Relaxed structures: FePdNi

Films of FePdNi with (010) faces were cut to different thicknesses. Each has the bulk's composition, and bare surfaces. Indices refer to the conventional cell of the ordered crystal (Imm2). The in-plane lattice was held at the bulk's, and all atoms relaxed.

FePdNi (Imm2), spin-polarized, relaxed in LDA (SIESTA):
{"group": "Imm2", "cell": {"a": 2.603, "b": 3.462, "c": 7.9}, "sites": [["Fe", "2a", 0, 0, 0.3245], ["Ni", "2a", 0, 0, 0.6754], ["Pd", "2a", 0, 0, 0.0002]]}

The (010) surface of FePdNi (Imm2), 3.5 Å film, spin-polarized, relaxed in LDA (SIESTA):
6
Lattice="7.8942 0 0 0 2.6014 0 0 0 14.7507" pbc="T T F"
Pd 3.953 1.301 6.372
Fe 1.294 1.301 6.695
Ni 6.594 1.301 6.691
Ni 2.647 0 8.059
Fe 5.241 0 8.055
Pd 0.006 0 8.378

The (010) surface of FePdNi (Imm2), 5.3 Å film, spin-polarized, relaxed in LDA (SIESTA):
9
Lattice="7.8942 0 0 0 2.6014 0 0 0 16.5014" pbc="T T F"
Pd 3.941 1.301 6.447
Fe 1.418 1.301 6.627
Ni 6.478 1.301 6.629
Ni 2.644 0 8.251
Fe 5.262 0 8.251
Pd 7.891 0 8.251
Fe 1.418 1.301 9.875
Ni 6.478 1.301 9.872
Pd 3.941 1.301 10.054

The (010) surface of FePdNi (Imm2), 7.0 Å film, spin-polarized, relaxed in LDA (SIESTA):
12
Lattice="7.8942 0 0 0 2.6014 0 0 0 18.252" pbc="T T F"
Pd 3.945 1.301 6.503
Fe 1.401 1.301 6.622
Ni 6.491 1.301 6.619
Ni 2.591 0 8.242
Fe 5.31 0 8.241
Pd 7.892 0 8.234
Fe 1.363 1.301 10.011
Pd 3.944 1.301 10.018
Ni 6.538 1.301 10.01
Ni 2.544 0 11.633
Fe 5.348 0 11.63
Pd 7.892 0 11.749

The (010) surface of FePdNi (Imm2), 8.8 Å film, spin-polarized, relaxed in LDA (SIESTA):
15
Lattice="7.8942 0 0 0 2.6014 0 0 0 20.0027" pbc="T T F"
Pd 3.945 1.301 6.488
Fe 1.378 1.301 6.638
Ni 6.511 1.301 6.64
Ni 2.598 0 8.237
Fe 5.301 0 8.24
Pd -0.001 0 8.289
Fe 1.418 1.301 10.001
Pd 3.945 1.301 10.001
Ni 6.485 1.301 10.001
Pd -0.001 0 11.713
Ni 2.598 0 11.766
Fe 5.301 0 11.763
Fe 1.378 1.301 13.365
Ni 6.511 1.301 13.363
Pd 3.945 1.301 13.515
